Orthorhombic Fe3CoSb8O16 from first principles

The starting structure is that of FeSb2O4 (C2), with the Fe on one of its sites replaced by Co.

VASP relaxed the atoms and the lattice in PBE+U, with PBE PAW potentials (O, Fe_pv, Co, Sb), a 520 eV cutoff, Gaussian smearing of 0.05 eV, U = 5.3 eV on Fe d, U = 3.32 eV on Co d and 3×3×4 k-points along the computed cell's own vectors. r2SCAN was run once at that geometry, with no U, from the same starting spins. The spins are collinear and spin–orbit coupling is left out, so no moment has an orbital part. An atom's moment is the part within a sphere round it, so the atoms' moments needn't add up to the cell's. In a test, such moments on V to Ni lay typically 0.2 to 0.4 μB from measured ordered moments. In a test, a search of spin orders like the one below ended with antiparallel spins for three in four known antiferromagnets, and with parallel ones for seven in eight ferromagnets.

Computing times, on virtual CPUs of a shared Intel Xeon server
Method | k-points | Work | Runs | Total CPU time
PBE+U (VASP) | 3×3×4 | 1 cell of 28 atoms, relaxed | 10 | 11 h
r2SCAN (VASP) | 3×3×4 | 1 cell of 28 atoms, fixed geometry | 1 | 9.7 h
A total includes any relaxation, mostly from another method's geometry, and further runs for band edges, spin states, other properties or references, whose cells and meshes can differ.

The PBE+U formation energy is against the pure elements, each relaxed by the same method but with no U on Fe or Co. It includes the fitted corrections of Wang et al. (2021) that the Materials Project uses: −0.687 eV for each O, −2.256 eV for each Fe and −1.638 eV for each Co. In a test on known compounds, such values lay typically 0.05 eV per atom from measured enthalpies, and over 0.18 in one case of ten. It doesn't show whether the crystal is stable against other compounds.

The crystal is orthorhombic, C222 (No. 21), with a = 12.277 Å, b = 12.371 Å, c = 6.080 Å. These and the sites are of the conventional cell, and the computed one has 28 atoms.

Element | Site | Position | Spin moment in PBE+U (μB) | Spin moment in r2SCAN (μB)
O | 4h | 0, 0.1763, 1/2 | −0.02 | −0.03
O | 4e | 0.3195, 0, 0 | −0.02 | −0.03
O | 4f | 0.3233, 0, 1/2 | 0.02 | 0.03
O | 4g | 0, 0.1779, 0 | 0.01 | 0.02
O | 8l | 0.0216, 0.6210, 0.2467 | 0.00 | 0.00
O | 8l | 0.1185, 0.0194, 0.2522 | −0.01 | 0.00
Fe | 2c | 0, 1/2, 1/2 | 3.74 | 3.63
Fe | 2a | 0, 0, 0 | 3.74 | 3.64
Fe | 2b | 0, 1/2, 0 | −3.74 | −3.63
Co | 2d | 0, 0, 1/2 | −2.73 | −2.69
Sb | 8l | 0.2447, 0.0783, 0.7490 | 0.00 | 0.00
Sb | 8l | 0.0773, 0.2542, 0.2501 | 0.00 | 0.00

Property | Method and value
Net spin moment of the 28-atom cell | PBE+U gives 1.00 μB, r2SCAN gives 1.00 μB
Formation energy | PBE+U gives −1.689 eV/atom
Volume | PBE+U gives 16.49 Å³ per atom

In PBE+U the state given has antiparallel spins that don't cancel, and a gap at the computed k-points. Its spins started with sizes of 5 μB on Fe and 4 μB on Co. The crystal was first relaxed from a start with parallel spins, and two other patterns of signs were then tried at that geometry. The lower lay 20 meV per atom of Co or Fe below the first state, so it was relaxed in its turn and is the one given. The first had parallel spins, with a net moment of 15.00 μB for this cell. An order that wasn't tried may lie lower. The relaxation kept the symmetry of the atoms and their starting spins. Any distortions of under 0.02 Å were then averaged out. The crystal started in the space group C2 and ended in C222. That change may belong to this one state at 0 K, and need not be seen in a sample.